Sr3SbBr3 (Pm-3m)

The starting structure is a calculated one, made by putting other elements into a structure from the Materials Project or the Crystallography Open Database and relaxing it with the learned potential PET-OMat.

Our DFT code relaxed the cell in HSE06, with our DFT code's soft PAW datasets, plane waves to 420 eV, Gaussian smearing of 0.02 eV. A copy was also relaxed with r2SCAN (our DFT code), r2SCAN+SOC (our DFT code) and the machine-learned potential PET-MAD-S 1.6.

Computing times, on virtual CPUs of a shared AMD EPYC server
Method | k-points | One run
HSE06 (our DFT code) | 4×4×4 | 32 s on 2 CPUs
HSE06 (VASP) | 3×3×3 | not given
r2SCAN (our DFT code) | 4×4×4 | 35 s on 1 CPU
r2SCAN+SOC (our DFT code) | 4×4×4 | 44 s on 2 CPUs
HISS (our DFT code) | 3×3×3 | 41 s on 1 CPU
PET-MAD-S 1.6 | n/a | under 1 s on 1 CPU
One run is the wall time to compute the 7-atom cell from scratch, at fixed geometry with those k-points, plus any analysis of its bands, orbitals and charges, which differs between methods. Semilocal runs correct the energies, forces and stresses of HSE06 (VASP) and HISS (our DFT code) for a coarse k-mesh, and a single run's time leaves them out.

The formation energy's elemental references include the Br2 molecule.

The crystal is cubic (Pm-3m). Its primitive cell in extended XYZ format, in Å:
7
Lattice="6.4407 0 0 0 6.4407 0 0 0 6.4407" pbc="T T T"
Br 3.22 0 0
Br 0 3.22 0
Br 0 0 3.22
Sr 0 3.22 3.22
Sr 3.22 0 3.22
Sr 3.22 3.22 0
Sb 3.22 3.22 3.22

Sr has 4 Br at 3.22 and 2 Sb at 3.22 Å.

At 0 K, HSE06 finds no imaginary vibration at the zone centre.

Property | HSE06 | r2SCAN | r2SCAN+SOC | PET-MAD-S 1.6
Band gap (eV) | 2.30 | 1.91 | 1.75 | n/a
Formation energy (eV/atom) | −1.980 | −2.116 | −2.116 | −2.140
Volume per atom (Å³) | 38.17 | 37.99 | 37.97 | 37.73
Bulk modulus (GPa) | n/a | n/a | n/a | 29
Harmonic-mean electron mass (m_e) | n/a | 0.408 | 0.406 | n/a
Harmonic-mean hole mass (m_e) | n/a | 0.37 | 0.35 | n/a
Shear modulus (GPa) | n/a | n/a | n/a | 21

In HSE06 the gap is direct; the valence edge is mainly Sb p; the conduction edge is mainly Sr d. Local-orbital PBEsol in the program CP2K disagrees on the harmonic-mean electron mass, giving 0.224 m_e.